Crystal record: ZrSnPt2S8 (C2/m)

ZrSnPt2S8 was modelled from TiSnPt2S8 (C2/m; itself made from SnS2 by substitution) by replacing Ti by Zr.

We optimised the atoms and lattice with plane-wave PBE in VASP, keeping the symmetry. For comparison we relaxed it with the machine-learned potential PET-OMat-S.

Computing times, on virtual CPUs of a shared server
Method | k-points | One run
PBE (VASP) | 6×6×6 | 3.3 min on 8 CPUs
PET-OMat-S | n/a | under 1 s on 1 CPU
One run is the wall time to compute the 12-atom cell from scratch, at fixed geometry with those k-points, plus any analysis of its bands, orbitals and charges, which differs between methods.

A machine-learned potential finds that this structure, once disturbed, distorts and gains at least 7 meV per atom. Spin-orbit coupling is left out of the properties listed below, though the crystal holds Pt. The formation energy's elemental references include the S8 molecule.

The crystal is monoclinic, C2/m (No. 12), with a = 12.137 Å, b = 7.248 Å, c = 7.430 Å, β = 124.7°. Its sites are S 8j (0.0066, 0.249, 0.259), 4i (0.2452, 0, 0.708), 4i (0.2412, 0, 0.274); Zr 2d (0, 1/2, 1/2); Sn 2b (0, 1/2, 0); Pt 4f (1/4, 1/4, 1/2). Zr has 6 S at 2.58 to 2.59 Å; Sn has 6 S at 2.58 to 2.61 Å; Pt has 6 S at 2.40 to 2.43 Å.

At 0 K, PET-OMat-S finds it unstable, with imaginary vibration at the zone centre (down to 101i cm⁻¹).

Property | Method and value
Band gap (eV) | PBE gives 0.54
Formation energy (eV/atom) | PBE gives −0.596, PET-OMat-S gives −0.614
Volume per atom (Å³) | PBE gives 22.39, PET-OMat-S gives 22.28
Bulk modulus (GPa) | PET-OMat-S gives 39
Harmonic-mean electron mass (m_e) | PBE gives 0.393
Harmonic-mean hole mass (m_e) | PBE gives 0.88

In PBE the gap is indirect; the valence edge is mainly S p; the conduction edge is mainly Pt d and S p. The tight-binding model GFN1-xTB disagrees on the volume per atom, giving 19.65 Å³.